Hexagonal BaZrNi10 from first principles

BaZrNi10 was built from SrZrNi10 (P6/mmm; itself made from HoCo5 by substitution) by replacing Sr by Ba.

We optimised the atoms and lattice with plane-wave PBE in VASP, keeping the symmetry. For comparison we relaxed it with the machine-learned potential PET-OMat-S.

Computing times, on virtual CPUs of a shared server
Method | k-points | One run
PBE (VASP) | 7×7×4 | 2.6 min on 12 CPUs
PET-OMat-S | n/a | under 1 s on 1 CPU
One run is the wall time to compute the 12-atom cell from scratch, at fixed geometry with those k-points, plus any analysis of its bands, orbitals and charges, which differs between methods.

Bulk BaZrNi10 was computed with parallel spins. At its relaxed geometry under PBE, one antiparallel start ends within 15 meV per magnetic atom, so the true order is left open. The k-mesh alone can make changes of about 3% in the density of states, so its trend here is hardly resolved.

The crystal is hexagonal (P6/mmm). Its primitive cell in JSON:
{"lattice_angstrom": [[4.9177, 0.0, 0.0], [-2.4589, 4.2589, 0.0], [0.0, 0.0, 8.0213]], "species": ["Ni", "Ni", "Ni", "Ni", "Ni", "Ni", "Ni", "Ni", "Ni", "Ni", "Ba", "Zr"], "fractional": [[0.3333, 0.6667, 0.0], [0.6667, 0.3333, 0.0], [0.5, 0.0, 0.2413], [0.5, 0.5, 0.2413], [0.0, 0.5, 0.2413], [0.3333, 0.6667, 0.5], [0.6667, 0.3333, 0.5], [0.5, 0.0, 0.7587], [0.5, 0.5, 0.7587], [0.0, 0.5, 0.7587], [0.0, 0.0, 0.5], [0.0, 0.0, 0.0]]}

Formation energy (eV/atom): PBE gives −0.049, PET-OMat-S gives −0.045
Spin moment per atom (μB): PBE gives 0.25
Volume per atom (Å³): PBE gives 14.00, PET-OMat-S gives 13.82
Bulk modulus (GPa): PET-OMat-S gives 139

It has no band gap in PBE, and the states at the Fermi level are mainly Ni d.

At 0 K, PET-OMat-S finds no imaginary vibration in a supercell of 48 atoms.